Relaxed structures: TiMoCN

In TiMoCN, every Mo atom was replaced by V, Ru or W. Each began in the structure of TiMoCN, and the atoms and the lattice relaxed within its symmetry.

TiRuCN (R3m), relaxed in PBEsol (GPAW):
{"group": "R3m", "cell": {"a": 3.076, "c": 14.426}, "sites": [["C", "3a", 0, 0, 0.5079], ["N", "3a", 0, 0, 0.0098], ["Ru", "3a", 0, 0, 0.2346], ["Ti", "3a", 0, 0, 0.7477]]}
